Relaxed structures: Ti3Co3GeSi2

In Ti3Co3GeSi2, every Ti atom was replaced by Zr, Nb, Hf or Ta. Each began in the structure of Ti3Co3GeSi2, and the atoms and the lattice relaxed within its symmetry.

Ti3Co3GeSi2 (P-6), relaxed in LDA (GPAW):
{"group": "P-6", "cell": {"a": 5.969, "c": 3.64}, "sites": [["Co", "3j", 0.4311, 0.3415, 0], ["Ge", "1a", 0, 0, 0], ["Si", "1c", "1/3", "2/3", 0], ["Si", "1f", "2/3", "1/3", 0.5], ["Ti", "3k", 0.0994, 0.3386, 0.5]]}

Ti3Co3GeSi2 (P-6), relaxed in AM05 (VASP):
{"group": "P-6", "cell": {"a": 6.013, "c": 3.668}, "sites": [["Co", "3j", 0.4318, 0.342, 0], ["Ge", "1a", 0, 0, 0], ["Si", "1c", "1/3", "2/3", 0], ["Si", "1f", "2/3", "1/3", 0.5], ["Ti", "3k", 0.0994, 0.3392, 0.5]]}

Zr3Co3GeSi2 (P-6), relaxed in AM05 (VASP):
{"group": "P-6", "cell": {"a": 6.295, "c": 3.812}, "sites": [["Co", "3j", 0.4368, 0.3418, 0], ["Ge", "1a", 0, 0, 0], ["Si", "1c", "1/3", "2/3", 0], ["Si", "1f", "2/3", "1/3", 0.5], ["Zr", "3k", 0.0918, 0.3375, 0.5]]}

Nb3Co3GeSi2 (P-6), relaxed in AM05 (VASP):
{"group": "P-6", "cell": {"a": 6.18, "c": 3.634}, "sites": [["Co", "3j", 0.4288, 0.3405, 0], ["Ge", "1a", 0, 0, 0], ["Nb", "3k", 0.0848, 0.3388, 0.5], ["Si", "1c", "1/3", "2/3", 0], ["Si", "1f", "2/3", "1/3", 0.5]]}

Hf3Co3GeSi2 (P-6), relaxed in AM05 (VASP):
{"group": "P-6", "cell": {"a": 6.239, "c": 3.783}, "sites": [["Co", "3j", 0.4349, 0.3424, 0], ["Ge", "1a", 0, 0, 0], ["Hf", "3k", 0.094, 0.3382, 0.5], ["Si", "1c", "1/3", "2/3", 0], ["Si", "1f", "2/3", "1/3", 0.5]]}

Ta3Co3GeSi2 (P-6), relaxed in LDA (GPAW):
{"group": "P-6", "cell": {"a": 6.115, "c": 3.609}, "sites": [["Co", "3j", 0.4264, 0.3411, 0], ["Ge", "1a", 0, 0, 0], ["Si", "1c", "1/3", "2/3", 0], ["Si", "1f", "2/3", "1/3", 0.5], ["Ta", "3k", 0.0854, 0.3392, 0.5]]}

Ta3Co3GeSi2 (P-6), relaxed in AM05 (VASP):
{"group": "P-6", "cell": {"a": 6.152, "c": 3.63}, "sites": [["Co", "3j", 0.4269, 0.3414, 0], ["Ge", "1a", 0, 0, 0], ["Si", "1c", "1/3", "2/3", 0], ["Si", "1f", "2/3", "1/3", 0.5], ["Ta", "3k", 0.0857, 0.3397, 0.5]]}

Hf3Co3GeSi2 (P-6), held on the lattice of Ti3Co3GeSi2, relaxed in LDA (GPAW):
{"group": "P-6", "cell": {"a": 5.969, "c": 3.64}, "sites": [["Co", "3j", 0.4338, 0.3408, 0], ["Ge", "1a", 0, 0, 0], ["Hf", "3k", 0.0941, 0.3371, 0.5], ["Si", "1c", "1/3", "2/3", 0], ["Si", "1f", "2/3", "1/3", 0.5]]}

Hf3Co3GeSi2 (P-6), held on the lattice of Ti3Co3GeSi2, relaxed in AM05 (VASP):
{"group": "P-6", "cell": {"a": 6.012, "c": 3.668}, "sites": [["Co", "3j", 0.4343, 0.3413, 0], ["Ge", "1a", 0, 0, 0], ["Hf", "3k", 0.0944, 0.3375, 0.5], ["Si", "1c", "1/3", "2/3", 0], ["Si", "1f", "2/3", "1/3", 0.5]]}
